Relaxed structures: Hf2ZrCo9

In Hf2ZrCo9, every Zr atom was replaced by Nb, Lu or Ta. Each began in the structure of Hf2ZrCo9, and the atoms and the lattice relaxed within its symmetry.

Hf2ZrCo9 (R-3m), relaxed in PBEsol (VASP):
{"group": "R-3m", "cell": {"a": 4.702, "c": 23.218}, "sites": [["Co", "3b", 0, 0, 0.5], ["Co", "6c", 0, 0, 0.3338], ["Co", "18h", 0.0013, 0.5007, 0.9175], ["Hf", "6c", 0, 0, 0.1389], ["Zr", "3a", 0, 0, 0]]}

Hf2NbCo9 (R-3m), relaxed in PBEsol (VASP):
{"group": "R-3m", "cell": {"a": 4.668, "c": 23.108}, "sites": [["Co", "3b", 0, 0, 0.5], ["Co", "6c", 0, 0, 0.3339], ["Co", "18h", 0.0013, 0.5007, 0.9181], ["Hf", "6c", 0, 0, 0.1373], ["Nb", "3a", 0, 0, 0]]}

Hf2LuCo9 (R-3m), spin-polarized, relaxed in PBEsol (VASP):
{"group": "R-3m", "cell": {"a": 4.774, "c": 23.34}, "sites": [["Co", "3b", 0, 0, 0.5], ["Co", "6c", 0, 0, 0.3352], ["Co", "18h", 0.0054, 0.5027, 0.9158], ["Hf", "6c", 0, 0, 0.1394], ["Lu", "3a", 0, 0, 0]]}

Hf2TaCo9 (R-3m), relaxed in PBEsol (VASP):
{"group": "R-3m", "cell": {"a": 4.662, "c": 23.129}, "sites": [["Co", "3b", 0, 0, 0.5], ["Co", "6c", 0, 0, 0.3339], ["Co", "18h", 0.0013, 0.5007, 0.9183], ["Hf", "6c", 0, 0, 0.1372], ["Ta", "3a", 0, 0, 0]]}

Hf2NbCo9 (R-3m), held on the lattice of Hf2ZrCo9, relaxed in r2SCAN (VASP):
{"group": "R-3m", "cell": {"a": 4.721, "c": 23.347}, "sites": [["Co", "3b", 0, 0, 0.5], ["Co", "6c", 0, 0, 0.334], ["Co", "18h", 0.0012, 0.5006, 0.9183], ["Hf", "6c", 0, 0, 0.1368], ["Nb", "3a", 0, 0, 0]]}

Hf2NbCo9 (R-3m), held on the lattice of Hf2ZrCo9, relaxed in PBEsol (VASP):
{"group": "R-3m", "cell": {"a": 4.701, "c": 23.218}, "sites": [["Co", "3b", 0, 0, 0.5], ["Co", "6c", 0, 0, 0.3339], ["Co", "18h", 0.0012, 0.5006, 0.9182], ["Hf", "6c", 0, 0, 0.1371], ["Nb", "3a", 0, 0, 0]]}
